Magnetic moments of CsNiW2O8 (P-3m1)

The starting structure is that of CsFeMo2O8 (P-3m1), with Fe replaced by Ni, and Mo replaced by W.

Method
VASP relaxed the atoms and the lattice in PBE+U, with PBE PAW potentials (O, Ni_pv, Cs_sv, W_sv), a 520 eV cutoff, Gaussian smearing of 0.05 eV, U = 6.2 eV on Ni d, U = 6.2 eV on W d and 5×5×3 k-points along the computed cell's own vectors. r2SCAN was run once at that geometry, with no U, from the same starting spins. The spins are collinear and spin–orbit coupling is left out, so no moment has an orbital part. An atom's moment is the part within a sphere round it, so the atoms' moments needn't add up to the cell's. In a test, such moments on V to Ni lay typically 0.2 to 0.4 μB from measured ordered moments. In a test, a search of spin orders like the one below ended with antiparallel spins for three in four known antiferromagnets, and with parallel ones for seven in eight ferromagnets.

Computing times, on virtual CPUs of a shared Intel Xeon server
Method | k-points | Work | Runs | Total CPU time
PBE+U (VASP) | 5×5×3 | 1 cell of 12 atoms, relaxed | 18 | 14 h
r2SCAN (VASP) | 5×5×3 | 1 cell of 12 atoms, fixed geometry | 1 | 14 min
A total includes any relaxation, mostly from another method's geometry, and further runs for band edges, spin states, other properties or references, whose cells and meshes can differ.

In a metal, r2SCAN tends to overstate moments. The PBE+U formation energy is against the pure elements, each relaxed by the same method but with no U on Ni or W. It includes the fitted corrections of Wang et al. (2021) that the Materials Project uses: −0.687 eV for each O, −2.541 eV for each Ni and −4.438 eV for each W. In a test on known compounds, such values lay typically 0.05 eV per atom from measured enthalpies, and over 0.18 in one case of ten. It doesn't show whether the crystal is stable against other compounds.

Results
Net spin moment of the 12-atom cell: PBE+U gives 1.00 μB, r2SCAN gives 3.00 μB
Formation energy: PBE+U gives −1.869 eV/atom
Volume: PBE+U gives 20.43 Å³ per atom

In PBE+U the state given has parallel spins, and no gap or one of under 0.1 eV. Its spins started with sizes of 1 μB on Ni and 0.6 μB on W. The crystal was first relaxed from a start with parallel spins, and two other patterns of signs were then tried at that geometry. The first state is the one given. The nearest other had antiparallel spins that cancel, and lay 2 meV per atom of Ni above it. So small a difference leaves the true order open. The relaxation kept the symmetry of the atoms and their starting spins. Any distortions of under 0.02 Å were then averaged out. r2SCAN reached another spin state than PBE+U did.

Structure
The crystal is trigonal (P-3m1). Its 12-atom cell in POSCAR format:
CsNiW2O8
1.0
5.8772 0 0
-2.9386 5.0898 0
0 0 8.1963
O Ni Cs W
8 1 1 2
Direct
0.6667 0.3333 0.5729
0.3333 0.6667 0.4271
0.8381 0.6761 0.8556
0.8381 0.1619 0.8556
0.3239 0.1619 0.8556
0.1619 0.3239 0.1444
0.1619 0.8381 0.1444
0.6761 0.8381 0.1444
0 0 0
0 0 0.5
0.6667 0.3333 0.7916
0.3333 0.6667 0.2084

Spin moments in μB, in the same order of atoms:
PBE+U: −0.09 −0.09 −0.10 −0.10 −0.10 −0.10 −0.10 −0.10 1.75 0.00 0.10 0.10
r2SCAN: 0.04 0.04 0.14 0.14 0.14 0.14 0.14 0.14 1.99 0.00 0.00 0.00